Computed properties of ZrMo2S8 (P-3m1)

This crystal was derived from ZrMo2O8 (P-3m1) by replacing O by S.

How was it computed?
We optimised the atoms and lattice with plane-wave r2SCAN+D3(BJ) in our DFT code, keeping the symmetry. For comparison we relaxed it with the hybrid HSE06+D3(BJ) (VASP) and rVV10 (our DFT code).

Computing times, on virtual CPUs of a shared AMD EPYC server
Method | k-points | One run
r2SCAN+D3(BJ) (our DFT code) | 4×4×4 | 23 s on 1 CPU
r2SCAN+D3(BJ) (VASP) | 4×4×4 | not given
rVV10 (our DFT code) | 4×4×4 | 15 s on 1 CPU
r2SCAN (Quantum ESPRESSO) | 4×4×4 | not given
SCAN0 (VASP) | 2×2×2 | not given
HSE06+D3(BJ) (VASP) | 3×3×3 | not given
PBEsol+DMFT (w2dynamics) | 6×6×6 | not given
One run is the wall time to compute the 11-atom cell from scratch, at fixed geometry with those k-points, plus any analysis of its bands, orbitals and charges, which differs between methods. Semilocal runs correct the energies, forces and stresses of HSE06+D3(BJ) (VASP) for a coarse k-mesh, and a single run's time leaves them out. DMFT's k-points and times are for primitive cells, which can have fewer atoms, and one run covers its bands and all the iterations of its loop.

A machine-learned potential finds that this structure, once disturbed, distorts and gains at least 66 meV per atom. The formation energy's elemental references include the S8 molecule. HSE06+D3(BJ) (VASP): In tests on layered crystals, this functional made a layer's own lattice about 1% too small, and put the layers about 3% too close. The HSE06+D3(BJ) k-mesh is coarse, which can put its gap about 0.05 eV off.

Where are the atoms?
The crystal is trigonal (P-3m1). Its primitive cell in POSCAR format:
ZrMo2S8
1.0
7.2186 0 0
-3.6093 6.2515 0
0 0 6.1439
S Zr Mo
8 1 2
Direct
0.3333 0.6667 0.6807
0.6667 0.3333 0.3193
0.163 0.837 0.2433
0.837 0.163 0.7567
0.163 0.326 0.2433
0.837 0.674 0.7567
0.674 0.837 0.2433
0.326 0.163 0.7567
0 0 0
0.3333 0.6667 0.3381
0.6667 0.3333 0.6619

What does the calculation predict?
Method | Band gap (eV) | Formation energy (eV/atom) | Volume per atom (Å³) | Harmonic-mean electron mass (m_e)
r2SCAN+D3(BJ) | 0.71 | −0.679 | 25.20 | 0.708
HSE06+D3(BJ) | 1.04 | −0.542 | 23.73 | n/a
rVV10 | 0.55 | −0.653 | 25.66 | 0.774

In r2SCAN+D3(BJ) the gap is indirect; the valence edge is mainly S p; the conduction edge is mainly Mo d and S p. SCAN0 typically makes a semiconductor's gap 0.7 eV too wide. The hybrid SCAN0 in the program VASP disagrees on the band gap, giving 1.86 eV. Dynamical mean-field theory (PBEsol+DMFT in w2dynamics; U = 3.2 eV and J = 0.53 eV on Mo d; a static U of 3 eV on S p) describes the paramagnet at 600 K. Such results depend on U and J, and a gap is typically 0.6 eV off. The paramagnet is an insulator, whose states are 3% Mo d just below the gap and 40% just above. It has a gap of about 0.7 eV and no large unscreened d moment.

What is known of its stability?
At 0 K, r2SCAN+D3(BJ) finds no imaginary vibration at the zone centre, though rVV10 finds it unstable against strain.